Relaxed structures: Ba5V5O14

In Ba5V5O14, one V atom in 5 (site 1 of 3) was replaced by Br, Y or Rh. All runs used one cell of 24 atoms, in which the atoms and the lattice relaxed.

Br substituting for V (site 1 of 3) in Ba5V5O14 (P-3m1), 1 in 5, spin-polarized, relaxed in r2SCAN:
{"group": "P-3m1", "cell": {"a": 5.6, "c": 15.832}, "sites": [["Ba", "1a", 0, 0, 0], ["Ba", "2d", "1/3", "2/3", 0.172], ["Ba", "2d", "1/3", "2/3", 0.6489], ["Br", "1b", 0, 0, 0.5], ["O", "2d", "1/3", "2/3", 0.0001], ["O", "6i", 0.157, 0.314, 0.2962], ["O", "6i", 0.1651, 0.3301, 0.854], ["V", "2c", 0, 0, 0.2498], ["V", "2d", "1/3", "2/3", 0.8931]]}

Br substituting for V (site 1 of 3) in Ba5V5O14 (P-3m1), 1 in 5, spin-polarized, relaxed in PBEsol:
{"group": "P-3m1", "cell": {"a": 5.549, "c": 15.66}, "sites": [["Ba", "1a", 0, 0, 0], ["Ba", "2d", "1/3", "2/3", 0.1734], ["Ba", "2d", "1/3", "2/3", 0.6481], ["Br", "1b", 0, 0, 0.5], ["O", "2d", "1/3", "2/3", 0.0016], ["O", "6i", 0.1583, 0.3167, 0.298], ["O", "6i", 0.1641, 0.3281, 0.8537], ["V", "2c", 0, 0, 0.2506], ["V", "2d", "1/3", "2/3", 0.8935]]}

Y substituting for V (site 1 of 3) in Ba5V5O14 (P-3m1), 1 in 5, spin-polarized, relaxed in r2SCAN:
{"group": "P-3m1", "cell": {"a": 5.832, "c": 12.417}, "sites": [["Ba", "1a", 0, 0, 0], ["Ba", "2d", "1/3", "2/3", 0.2273], ["Ba", "2d", "1/3", "2/3", 0.5877], ["O", "2d", "1/3", "2/3", 0.0049], ["O", "6i", 0.1573, 0.3146, 0.3773], ["O", "6i", 0.1697, 0.3394, 0.8182], ["V", "2c", 0, 0, 0.2802], ["V", "2d", "1/3", "2/3", 0.8693], ["Y", "1b", 0, 0, 0.5]]}

Y substituting for V (site 1 of 3) in Ba5V5O14 (P-3m1), 1 in 5, spin-polarized, relaxed in PBEsol:
{"group": "P-3m1", "cell": {"a": 5.764, "c": 12.356}, "sites": [["Ba", "1a", 0, 0, 0], ["Ba", "2d", "1/3", "2/3", 0.225], ["Ba", "2d", "1/3", "2/3", 0.5951], ["O", "2d", "1/3", "2/3", 0.007], ["O", "6i", 0.157, 0.3141, 0.3756], ["O", "6i", 0.1677, 0.3354, 0.8169], ["V", "2c", 0, 0, 0.2792], ["V", "2d", "1/3", "2/3", 0.8701], ["Y", "1b", 0, 0, 0.5]]}

Rh substituting for V (site 1 of 3) in Ba5V5O14 (P-3m1), 1 in 5, spin-polarized, relaxed in r2SCAN:
{"group": "P-3m1", "cell": {"a": 5.768, "c": 12.104}, "sites": [["Ba", "1a", 0, 0, 0], ["Ba", "2d", "1/3", "2/3", 0.2347], ["Ba", "2d", "1/3", "2/3", 0.5686], ["O", "2d", "1/3", "2/3", 0.0068], ["O", "6i", 0.1556, 0.3112, 0.3913], ["O", "6i", 0.1688, 0.3375, 0.8146], ["Rh", "1b", 0, 0, 0.5], ["V", "2c", 0, 0, 0.2899], ["V", "2d", "1/3", "2/3", 0.8671]]}

Rh substituting for V (site 1 of 3) in Ba5V5O14 (P-3m1), 1 in 5, spin-polarized, relaxed in PBEsol:
{"group": "P-3m1", "cell": {"a": 5.7, "c": 12.009}, "sites": [["Ba", "1a", 0, 0, 0], ["Ba", "2d", "1/3", "2/3", 0.2323], ["Ba", "2d", "1/3", "2/3", 0.5697], ["O", "2d", "1/3", "2/3", 0.0084], ["O", "6i", 0.1557, 0.3114, 0.3904], ["O", "6i", 0.1662, 0.3325, 0.8128], ["Rh", "1b", 0, 0, 0.5], ["V", "2c", 0, 0, 0.2887], ["V", "2d", "1/3", "2/3", 0.8671]]}
